Relaxed structures: CaIr2

In CaIr2, every Ir atom was replaced by Al or Pt. Each began in the structure of CaIr2, and the atoms and the lattice relaxed within its symmetry.

CaAl2 (Fd-3m), relaxed in PBE (VASP):
{"group": "Fd-3m", "origin": 2, "cell": {"a": 8.013}, "sites": [["Al", "16d", 0, 0, 0.5], ["Ca", "8a", 0.125, 0.125, 0.125]]}

CaAl2 (Fd-3m), held on the lattice of CaIr2, relaxed in PBE (VASP):
{"group": "Fd-3m", "origin": 2, "cell": {"a": 7.582}, "sites": [["Al", "16d", 0, 0, 0.5], ["Ca", "8a", 0.125, 0.125, 0.125]]}
